Trigonal RuFe3C4 from first principles

RuFe3C4 was built from RuFe3Si4 (R3; itself made from FeSi by substitution) by replacing Si by C.

How was it computed?
Structure relaxed by LDA in the program VASP. Relaxed separately: the machine-learned potential PET-OMat-S.

Computing times, on virtual CPUs of a shared server
Method | k-points | One run
LDA (VASP) | 6×6×6 | 78 s on 1 CPU
PET-OMat-S | n/a | under 1 s on 1 CPU
One run is the wall time to compute the 8-atom cell from scratch, at fixed geometry with those k-points, plus any analysis of its bands, orbitals and charges, which differs between methods.

The properties listed below are for a state with no moment on Fe. The formation energy's elemental references include diamond-cubic C.

Where are the atoms?
data_RuFe3C4
_symmetry_space_group_name_H-M 'R3'
_symmetry_Int_Tables_number 146
_cell_length_a 5.839
_cell_length_b 5.839
_cell_length_c 6.978
_cell_angle_alpha 90
_cell_angle_beta 90
_cell_angle_gamma 120
loop_
_atom_site_label
_atom_site_fract_x
_atom_site_fract_y
_atom_site_fract_z
C1 0.0842 0.2761 0.1075
C2 0 0 0.6942
Fe1 0.3878 0.2661 0.19
Ru1 0 0 0.4132

What is known of its stability?
At 0 K, PET-OMat-S finds no imaginary vibration in a supercell of 64 atoms. In LDA it is unstable against its elements.

What does the calculation predict?
Method | Band gap (eV) | Formation energy (eV/atom) | Volume per atom (Å³) | Bulk modulus (GPa)
LDA | 0.20 | 0.446 | 8.58 | n/a
PET-OMat-S | n/a | 0.533 | 8.88 | 200